Relaxed structures: SrBi2O4

In SrBi2O4, one Bi atom in 8 (site 2 of 2) was replaced by Ga, Se or Ru. All runs used one cell of 28 atoms, in which the atoms and the lattice relaxed.

Ga substituting for Bi (site 2 of 2) in SrBi2O4 (C2/m), 1 in 8, relaxed in r2SCAN+rVV10:
28
Lattice="-0.4905 4.241 5.9875 0.4948 4.2455 -5.9901 -9.5088 -2.1269 -0.144" pbc="T T T"
O -7.376 2.119 -5.1
Bi -1.451 4.213 -4.842
Sr -4.68 2.112 -4.508
O -5.903 4.272 -3.596
O -2.966 2.108 -2.626
Sr -4.338 4.286 -1.675
Bi -1.19 6.387 -1.701
Bi -7.539 2.114 -1.295
Ga -1.841 2.115 -1.241
O -5.526 2.137 -1.036
O -1.352 4.001 -1.001
O -5.578 6.344 -0.987
O -7.742 0.002 -0.593
O -7.871 4.238 -0.593
O -1.709 6.362 0.314
O -2.207 2.112 0.597
O -3.921 -0.105 0.777
O -3.91 4.34 0.756
O -7.815 2.124 0.862
Bi -1.937 4.266 1.13
Sr -5.046 2.128 1.387
Bi -8.22 0.017 1.495
Bi -8.238 4.223 1.528
O -6.385 4.211 2.384
O -3.549 2.132 3.471
Sr -4.859 4.195 4.334
Bi -8.068 2.124 4.711
O -1.847 4.462 4.995

Ga substituting for Bi (site 2 of 2) in SrBi2O4 (C2/m), 1 in 8, relaxed in rVV10:
28
Lattice="-0.5209 4.3167 6.0927 0.525 4.3183 -6.0932 -9.5835 -2.1638 -0.1051" pbc="T T T"
O -7.438 2.156 -5.13
Bi -1.407 4.281 -4.927
Sr -4.671 2.153 -4.576
O -5.882 4.341 -3.655
O -2.994 2.151 -2.641
Sr -4.398 4.363 -1.67
Bi -1.192 6.471 -1.735
Bi -7.634 2.143 -1.275
Ga -1.809 2.154 -1.266
O -5.577 2.166 -1.019
O -1.312 4.086 -1.024
O -5.641 6.463 -0.963
O -7.923 0.004 -0.575
O -8.033 4.311 -0.587
O -1.663 6.473 0.344
O -2.139 2.156 0.619
O -3.943 -0.098 0.781
O -3.938 4.411 0.777
O -7.891 2.162 0.933
Bi -1.93 4.348 1.164
Sr -5.079 2.161 1.425
Bi -8.294 0.019 1.587
Bi -8.313 4.297 1.607
O -6.405 4.291 2.433
O -3.635 2.159 3.552
Sr -4.931 4.264 4.429
Bi -8.207 2.171 4.839
O -1.831 4.54 5.073

Se substituting for Bi (site 2 of 2) in SrBi2O4 (C2/m), 1 in 8, relaxed in r2SCAN+rVV10:
28
Lattice="-0.6743 4.3385 6.049 0.5937 4.3509 -6.069 -9.5159 -2.0815 0.0772" pbc="T T T"
O -7.3 2.188 -4.952
Bi -1.254 4.387 -4.864
Sr -4.572 2.212 -4.399
O -5.79 4.394 -3.541
O -3.084 2.251 -2.283
Bi -1.349 6.444 -1.804
Se -1.603 2.04 -1.501
Sr -4.427 4.458 -1.473
Bi -7.599 2.178 -1.074
O -1.694 4.472 -1.091
O -5.586 2.202 -0.886
O -5.686 6.543 -0.782
O -7.734 0.008 -0.4
O -7.79 4.345 -0.395
O -1.995 2.244 0.228
O -1.735 6.651 0.464
O -3.859 -0.013 1.01
O -3.933 4.483 0.972
Bi -1.917 4.506 1.049
O -7.885 2.182 1.071
Sr -5.138 2.23 1.568
Bi -8.229 0.034 1.686
Bi -8.265 4.344 1.701
O -6.405 4.363 2.527
O -3.876 2.248 3.669
Sr -5.08 4.294 4.611
O -2.288 4.65 4.663
Bi -8.279 2.172 5.026

Se substituting for Bi (site 2 of 2) in SrBi2O4 (C2/m), 1 in 8, relaxed in rVV10:
28
Lattice="-0.7276 4.4098 6.1406 0.6705 4.4099 -6.1485 -9.6156 -2.139 0.1678" pbc="T T T"
O -7.374 2.209 -4.957
Bi -1.185 4.432 -4.894
Sr -4.552 2.218 -4.419
O -5.748 4.432 -3.561
O -3.112 2.224 -2.23
Bi -1.323 6.546 -1.783
Se -1.562 2.068 -1.488
Sr -4.453 4.515 -1.444
O -1.651 4.509 -1.103
Bi -7.696 2.203 -1.042
O -5.64 2.224 -0.841
O -5.744 6.629 -0.727
O -7.945 0.003 -0.383
O -7.987 4.402 -0.381
O -1.912 2.265 0.331
O -1.63 6.734 0.532
O -3.951 4.539 1.017
O -3.905 -0.035 1.054
Bi -1.895 4.538 1.107
O -7.976 2.21 1.161
Sr -5.192 2.26 1.634
Bi -8.327 0.031 1.789
Bi -8.362 4.402 1.802
O -6.436 4.431 2.592
O -3.978 2.28 3.781
Sr -5.188 4.346 4.729
O -2.239 4.705 4.819
Bi -8.456 2.211 5.141

Ru substituting for Bi (site 2 of 2) in SrBi2O4 (C2/m), 1 in 8, spin-polarized, relaxed in r2SCAN+rVV10:
28
Lattice="-0.4042 4.284 5.9253 0.4177 4.2867 -5.9252 -9.4557 -2.1584 -0.2662" pbc="T T T"
O -7.459 2.134 -5.111
Bi -1.528 4.207 -4.855
Sr -4.795 2.129 -4.502
O -5.977 4.273 -3.512
O -2.855 2.125 -2.772
Bi -1.251 6.428 -1.771
Sr -4.277 4.326 -1.671
Bi -7.434 2.119 -1.363
Ru -1.684 2.129 -1.419
O -5.419 2.174 -1.112
O -1.623 4.184 -1.122
O -5.499 6.371 -1.021
O -7.758 4.279 -0.676
O -7.408 -0.001 -0.584
O -1.829 6.417 0.262
O -1.622 2.13 0.453
O -3.945 -0.023 0.822
O -7.771 2.151 0.796
O -3.931 4.289 0.818
Bi -1.935 4.345 1.067
Bi -8.171 0.016 1.409
Sr -5.142 2.141 1.379
Bi -8.24 4.264 1.426
O -6.423 4.287 2.377
O -3.496 2.148 3.27
Sr -4.753 4.218 4.285
Bi -7.913 2.155 4.592
O -2.05 4.36 4.808

Ru substituting for Bi (site 2 of 2) in SrBi2O4 (C2/m), 1 in 8, spin-polarized, relaxed in rVV10:
28
Lattice="-0.4187 4.3534 6.0233 0.4314 4.3577 -6.0244 -9.5048 -2.1927 -0.2512" pbc="T T T"
O -7.538 2.169 -5.167
Bi -1.508 4.28 -4.93
Sr -4.814 2.163 -4.561
O -5.983 4.334 -3.551
O -2.861 2.158 -2.806
Bi -1.231 6.533 -1.809
Sr -4.305 4.406 -1.682
Ru -1.657 2.164 -1.455
Bi -7.486 2.151 -1.379
O -1.609 4.248 -1.158
O -5.432 2.216 -1.107
O -5.534 6.464 -1.001
O -7.923 4.347 -0.704
O -7.475 0 -0.584
O -1.758 6.523 0.292
O -1.509 2.167 0.438
O -3.976 -0.024 0.83
O -7.825 2.191 0.837
O -3.965 4.361 0.829
Bi -1.931 4.415 1.091
Sr -5.173 2.178 1.408
Bi -8.234 0.021 1.458
Bi -8.32 4.33 1.48
O -6.452 4.368 2.437
O -3.543 2.188 3.329
Sr -4.808 4.276 4.377
Bi -7.999 2.192 4.684
O -2.042 4.437 4.872
